Computed properties of CuTlSe2 (P-4m2)

CuTlSe2 was modelled from CuInS2 (P-4m2) by replacing In by Tl, then replacing S by Se.

How was it computed?
We optimised the atoms and lattice with plane-wave r2SCAN in VASP, keeping the symmetry. For comparison we relaxed it with PBEsol (VASP), the machine-learned potential MACE-MPA-0 and BEEF-vdW (VASP).

Computing times, on virtual CPUs of a shared Intel Xeon server
Method | k-points | One run
r2SCAN (VASP) | 8×8×6 | 5.4 min on 1 CPU
PBEsol (VASP) | 8×8×6 | 57 s on 1 CPU
BEEF-vdW (VASP) | 8×8×6 | 98 s on 1 CPU
HSE06 (VASP) | 4×4×3 | 5.4 min on 2 CPUs
MACE-MPA-0 | n/a | under 1 s on 1 CPU
One run is the wall time to compute the 4-atom cell from scratch, at fixed geometry with those k-points, plus any analysis of its bands, orbitals and charges, which differs between methods.

BEEF-vdW is a GGA with nonlocal correlation for dispersion forces, fitted with surface chemistry in mind.

Where are the atoms?
The crystal is tetragonal (P-4m2). Its primitive cell in extended XYZ format, in Å:
4
Lattice="4.1949 0 0 0 4.1949 0 0 0 5.854" pbc="T T T"
Se 0 2.097 1.207
Se 2.097 0 4.647
Cu 0 0 0
Tl 2.097 2.097 2.927

Tl has 4 Se at 2.71 Å; Cu has 4 Se at 2.42 Å.

What does the calculation predict?
Property | r2SCAN | PBEsol | MACE-MPA-0 | BEEF-vdW
Formation energy (eV/atom) | −0.299 | −0.203 | −0.236 | −0.209
Volume per atom (Å³) | 25.75 | 25.21 | 26.65 | 27.60
Bulk modulus (GPa) | 53 | 56 | 42 | 41
Shear modulus (GPa) | 19 | 19 | 11 | 15
Debye temperature from elasticity (K) | 187 | 186 | 145 | 171
Highest TO phonon at Γ (cm⁻¹) | n/a | 191 | 164 | 157

It has no band gap in r2SCAN.

What is known of its stability?
At 0 K, PBEsol finds no imaginary vibration at the zone centre.